Relaxed structures: BaPdBiSb

One point defect at a time was put into BaPdBiSb: Pd vacancy; Ba vacancy; Pd interstitial. The perfect cell has 32 atoms. Its lattice was held, and the atoms relaxed.

BaPdBiSb (P21/m), relaxed in PBEsol:
{"group": "P2_1/m", "cell": {"a": 4.914, "b": 4.94, "c": 9.755, "beta": 104.59}, "sites": [["Ba", "2e", 0.1039, 0.25, 0.2087], ["Bi", "2e", 0.25, 0.75, 0.4998], ["Pd", "2e", 0.3206, 0.25, 0.6416], ["Sb", "2e", 0.461, 0.25, 0.9173]]}

A neutral Pd vacancy in BaPdBiSb (P21/m), 32-atom cell, relaxed in PBEsol:
31
Lattice="0 0 9.8804 2.4571 9.4401 -4.9402 -9.8285 0 4.9402" pbc="T T T"
Pd 0.006 6.025 -1.235
Sb -0.024 8.635 -1.235
Sb -2.438 0.785 1.242
Bi 0.002 4.697 1.239
Ba -7.387 7.472 1.219
Ba -2.443 7.471 1.218
Pd -2.489 3.401 1.253
Bi -4.917 4.793 1.293
Ba -4.928 1.915 3.705
Ba -0.002 1.973 3.705
Bi -7.319 4.754 3.705
Bi -2.511 4.778 3.705
Pd 0 6.043 3.705
Sb -4.914 8.551 3.705
Sb 0.001 8.654 3.705
Bi -4.917 4.793 6.117
Sb -7.38 0.766 6.236
Sb -2.438 0.785 6.168
Pd -7.341 3.391 6.173
Pd -2.489 3.401 6.157
Bi 0.002 4.697 6.171
Ba -7.387 7.472 6.192
Ba -2.443 7.471 6.192
Ba -4.919 1.96 8.645
Ba 0.023 1.975 8.645
Bi -7.341 4.706 8.645
Bi -2.486 4.698 8.645
Pd -4.912 6.08 8.645
Sb -4.917 8.687 8.645
Sb -7.38 0.766 11.055
Pd -7.341 3.391 11.118

A neutral Ba vacancy in BaPdBiSb (P21/m), 32-atom cell, relaxed in PBEsol:
31
Lattice="0 0 9.8804 2.4571 9.4401 -4.9402 -9.8285 0 4.9402" pbc="T T T"
Pd 0.057 6.058 -1.235
Sb 0.071 8.662 -1.235
Sb -2.547 0.781 1.248
Pd -2.418 3.377 1.188
Bi -0.005 4.754 1.237
Ba -2.471 7.499 1.229
Bi -4.906 4.664 1.254
Ba -7.359 7.464 1.257
Ba -0.014 1.971 3.705
Bi -7.319 4.629 3.705
Bi -2.507 4.63 3.705
Pd -4.91 6.077 3.705
Pd -0.064 6.062 3.705
Sb -4.967 8.687 3.705
Sb 0.064 8.664 3.705
Sb -7.277 0.799 6.156
Sb -2.547 0.781 6.162
Pd -7.408 3.393 6.221
Pd -2.418 3.377 6.222
Bi -4.906 4.664 6.156
Bi -0.005 4.754 6.174
Ba -7.359 7.464 6.154
Ba -2.471 7.499 6.182
Ba -4.909 1.974 8.645
Ba 0.006 1.97 8.645
Bi -7.379 4.755 8.645
Bi -2.452 4.752 8.645
Pd -4.912 6.06 8.645
Sb -5.009 8.663 8.645
Sb -7.277 0.799 11.135
Pd -7.408 3.393 11.07

A neutral Pd interstitial in BaPdBiSb (P21/m), 32-atom cell, relaxed in PBEsol:
33
Lattice="0 0 9.8804 2.4571 9.4401 -4.9402 -9.8285 0 4.9402" pbc="T T T"
Pd 0.005 6.039 -1.23
Sb -0.003 8.642 -1.233
Sb -2.491 0.768 1.235
Pd -2.454 3.367 1.235
Bi -4.921 4.691 1.235
Bi -0.014 4.701 1.235
Ba -7.394 7.447 1.235
Ba -2.449 7.451 1.235
Ba -0.002 1.975 3.705
Bi -7.374 4.704 3.704
Bi -2.455 4.721 3.708
Pd -4.92 6.038 3.69
Pd 0.005 6.039 3.701
Sb -4.906 8.639 3.692
Sb -0.003 8.642 3.703
Ba -4.913 1.926 4.069
Sb -7.54 0.759 6.175
Sb -2.294 0.752 6.175
Pd -7.371 3.377 6.175
Pd -2.448 3.375 6.175
Bi 0.011 4.711 6.175
Bi -4.904 4.772 6.175
Ba -7.361 7.445 6.175
Ba -2.449 7.506 6.175
Ba -4.913 1.926 8.281
Ba -0.002 1.975 8.645
Bi -7.374 4.704 8.646
Bi -2.455 4.721 8.642
Pd -4.92 6.038 8.661
Sb -4.906 8.639 8.659
Sb -7.339 0.754 11.115
Pd -4.918 1.848 11.115
Pd -7.386 3.354 11.115
